Relaxed structures: P

In pure P, one P atom in 24 was replaced by C, N or Br. All runs used one cell of 24 atoms, in which the atoms and the lattice relaxed.

P (Cmce), relaxed in rev-vdW-DF2 (VASP):
{"group": "Cmce", "cell": {"a": 3.33, "b": 10.478, "c": 4.344}, "sites": [["P", "8f", 0, 0.1033, 0.0778]]}

C substituting for P in P (Cmce), 1 in 24, relaxed in r2SCAN+D3(BJ) (VASP):
24
Lattice="-4.8816 -5.165 -4.3964 4.8816 5.2442 -4.495 4.8816 -5.2442 4.495" pbc="T T T"
P 1.627 -0.836 -6.994
C 1.627 0.655 -5.993
P 3.059 1.05 -4.995
P -1.638 -4.075 -4.754
P 1.627 -4.082 -4.757
P -0.01 -1.001 -4.056
P 3.265 -1.001 -4.056
P 4.914 4.23 -4.085
P 0.021 -6.237 -2.588
P 3.233 -6.237 -2.588
P 1.627 -1.031 -2.613
P 4.883 -0.994 -2.598
P -0.027 -4.155 -1.826
P 3.281 -4.155 -1.826
P 1.627 1.078 -1.832
P 4.875 1.11 -1.823
P 5.077 -4.194 -0.5
P 0.01 -9.32 -0.259
P 1.627 -4.121 -0.337
P 6.509 -1.054 0.314
P 1.627 -6.222 0.431
P 3.222 -1.014 0.41
P 3.253 -6.238 1.897
P 3.261 -4.134 2.672

C substituting for P in P (Cmce), 1 in 24, relaxed in rev-vdW-DF2 (VASP):
24
Lattice="-4.9416 -5.128 -4.2987 4.9416 5.2062 -4.3946 4.9416 -5.2062 4.3946" pbc="T T T"
P 1.647 -0.886 -6.806
C 1.647 0.669 -5.88
P 3.09 1.09 -4.874
P -1.663 -4.015 -4.598
P 1.647 -4.016 -4.609
P -0.013 -1.022 -3.996
P 3.308 -1.022 -3.996
P 4.972 4.155 -4.032
P 0.022 -6.237 -2.501
P 3.272 -6.237 -2.501
P 1.647 -1.051 -2.525
P 4.94 -1.016 -2.499
P -0.026 -4.096 -1.835
P 3.321 -4.096 -1.835
P 1.647 1.112 -1.816
P 4.93 1.143 -1.803
P 5.146 -4.116 -0.48
P 1.647 -4.051 -0.307
P 0.016 -9.221 -0.204
P 6.589 -1.082 0.266
P 1.647 -6.205 0.397
P 3.264 -1.051 0.363
P 3.296 -6.223 1.895
P 3.306 -4.064 2.592

C substituting for P in P (Cmce), 1 in 24, relaxed in PBEsol+D3 (SIESTA) (doubtful: it relaxed to a cell whose proportions differ from the given one's by over 8%):
24
Lattice="-4.9918 -4.9752 -3.9109 4.9918 5.0569 -4.005 4.9918 -5.0569 4.005" pbc="T T T"
P 1.664 -0.955 -6.135
C 1.664 0.739 -5.434
P 3.121 1.143 -4.42
P -1.682 -3.858 -4.075
P 1.664 -3.875 -4.066
P 5.024 3.952 -3.756
P -0.015 -1.031 -3.699
P 3.343 -1.031 -3.699
P 0.006 -6.14 -2.206
P 3.322 -6.14 -2.206
P 1.664 -1.038 -2.226
P 4.996 -1.015 -2.209
P -0.037 -3.937 -1.786
P 3.365 -3.937 -1.786
P 1.664 1.163 -1.686
P 4.98 1.179 -1.655
P 5.199 -3.914 -0.415
P 1.664 -3.842 -0.273
P 0.018 -8.915 -0.07
P 3.296 -1.105 0.249
P 6.656 -1.149 0.185
P 1.664 -6.047 0.291
P 3.323 -6.072 1.796
P 3.34 -3.878 2.35

N substituting for P in P (Cmce), 1 in 24, relaxed in r2SCAN+D3(BJ) (VASP):
24
Lattice="-4.8634 -5.2473 -4.356 4.8634 5.3444 -4.472 4.8634 -5.3444 4.472" pbc="T T T"
P 1.621 -0.893 -6.876
N 1.621 0.655 -5.96
P 3.02 1.021 -4.934
P 1.621 -4.157 -4.731
P -1.642 -4.137 -4.702
P 0.008 -1.039 -4.053
P 3.234 -1.039 -4.053
P 4.913 4.357 -4.038
P 1.621 -1.037 -2.571
P 4.861 -0.982 -2.607
P 0.025 -6.316 -2.546
P 3.217 -6.316 -2.546
P -0.043 -4.221 -1.82
P 3.285 -4.221 -1.82
P 1.621 1.083 -1.832
P 4.843 1.116 -1.827
P 5.086 -4.324 -0.462
P 1.621 -4.165 -0.313
P 0.021 -9.481 -0.23
P 6.485 -1.046 0.304
P 1.621 -6.285 0.4
P 3.193 -0.987 0.434
P 3.245 -6.326 1.865
P 3.263 -4.228 2.645

N substituting for P in P (Cmce), 1 in 24, relaxed in rev-vdW-DF2 (VASP):
24
Lattice="-4.9218 -5.193 -4.2742 4.9218 5.2839 -4.3817 4.9218 -5.2839 4.3817" pbc="T T T"
P 1.641 -0.927 -6.712
N 1.641 0.671 -5.856
P 3.054 1.047 -4.82
P -1.666 -4.056 -4.578
P 1.641 -4.069 -4.612
P 0.004 -1.069 -4.003
P 3.278 -1.069 -4.003
P 4.968 4.267 -3.989
P 0.027 -6.286 -2.469
P 3.254 -6.286 -2.469
P 1.641 -1.068 -2.494
P 4.918 -1.014 -2.519
P -0.043 -4.136 -1.823
P 3.324 -4.136 -1.823
P 1.641 1.105 -1.828
P 4.897 1.14 -1.821
P 5.15 -4.237 -0.438
P 1.641 -4.076 -0.276
P 0.025 -9.34 -0.197
P 6.562 -1.068 0.264
P 1.641 -6.252 0.364
P 3.235 -1.017 0.392
P 3.285 -6.298 1.863
P 3.306 -4.144 2.56

N substituting for P in P (Cmce), 1 in 24, relaxed in PBEsol+D3 (SIESTA) (doubtful: it relaxed to a cell whose proportions differ from the given one's by over 8%):
24
Lattice="-4.9746 -4.9887 -3.9428 4.9746 5.0749 -4.0405 4.9746 -5.0749 4.0405" pbc="T T T"
P 1.658 -0.947 -6.13
N 1.658 0.73 -5.41
P 3.104 1.089 -4.387
P 1.658 -3.859 -4.188
P -1.687 -3.835 -4.17
P -0.005 -1.084 -3.76
P 3.321 -1.084 -3.76
P 5.019 4.035 -3.735
P 1.658 -1.098 -2.262
P 4.976 -1.051 -2.27
P 0.019 -6.106 -2.213
P 3.297 -6.106 -2.213
P 1.658 1.112 -1.756
P -0.054 -3.911 -1.741
P 3.37 -3.911 -1.741
P 4.951 1.139 -1.734
P 5.187 -3.986 -0.347
P 1.658 -3.824 -0.209
P 0.029 -8.91 -0.13
P 6.633 -1.109 0.194
P 1.658 -6.047 0.268
P 3.272 -1.04 0.305
P 3.315 -6.126 1.77
P 3.34 -3.935 2.307

Br substituting for P in P (Cmce), 1 in 24, relaxed in r2SCAN+D3(BJ) (VASP):
24
Lattice="-4.9634 -5.5006 -4.5184 4.9634 5.3749 -4.32 4.9634 -5.3749 4.32" pbc="T T T"
P 1.654 -1.589 -7.211
Br 1.654 1.446 -6.005
P -1.675 -4.478 -4.886
P 1.654 -4.434 -4.884
P 3.625 1.087 -4.593
P 0 -1.052 -4.063
P 3.309 -1.052 -4.063
P 4.962 4.237 -4.044
P -0.048 -6.598 -2.708
P 3.357 -6.598 -2.708
P 1.654 -1.078 -2.6
P 4.961 -1.077 -2.589
P -0.017 -4.475 -1.988
P 3.326 -4.475 -1.988
P 1.654 1.033 -1.844
P 4.961 1.048 -1.82
P 0.02 -9.853 -0.566
P 1.654 -4.389 -0.571
P 4.647 -4.288 -0.273
P 1.654 -6.474 0.273
P 3.31 -1.138 0.276
P 6.618 -1.033 0.403
P 3.311 -6.452 1.731
P 3.311 -4.327 2.5

Br substituting for P in P (Cmce), 1 in 24, relaxed in rev-vdW-DF2 (VASP):
24
Lattice="-5.0584 -5.4089 -4.2938 5.0584 5.2943 -4.1164 5.0584 -5.2943 4.1164" pbc="T T T"
P 1.686 -1.596 -6.822
Br 1.686 1.341 -5.922
P -1.695 -4.308 -4.628
P 1.686 -4.249 -4.642
P 3.653 1.148 -4.255
P -0.004 -1.059 -3.894
P 3.376 -1.059 -3.894
P 5.052 4.185 -3.892
P -0.033 -6.531 -2.519
P 3.405 -6.531 -2.519
P 5.058 -1.17 -2.384
P 1.686 -1.129 -2.397
P -0.005 -4.347 -1.873
P 3.378 -4.347 -1.873
P 5.049 1.046 -1.857
P 1.686 1.052 -1.822
P 0.009 -9.602 -0.512
P 1.686 -4.305 -0.432
P 4.777 -4.146 -0.139
P 1.686 -6.476 0.232
P 3.379 -1.11 0.224
P 6.745 -1 0.301
P 3.372 -6.465 1.732
P 3.382 -4.248 2.259
